Relaxed structures: LuScTa2O8

In LuScTa2O8, every Sc atom was replaced by Al or Y. Each began in the structure of LuScTa2O8, and the atoms and the lattice relaxed within its symmetry.

LuAlTa2O8 (P2), held on the lattice of LuScTa2O8, relaxed in PBEsol (VASP):
{"group": "P2", "cell": {"a": 4.889, "b": 5.678, "c": 5.146, "beta": 92.42}, "sites": [["Al", "1a", 0, 0.8391, 0], ["Lu", "1b", 0, 0.176, 0.5], ["O", "2e", 0.2234, 0.8674, 0.3206], ["O", "2e", 0.2316, 0.1083, 0.8645], ["O", "2e", 0.2695, 0.6204, 0.8189], ["O", "2e", 0.3046, 0.3918, 0.319], ["Ta", "1c", 0.5, 0.3301, 0], ["Ta", "1d", 0.5, 0.6789, 0.5]]}
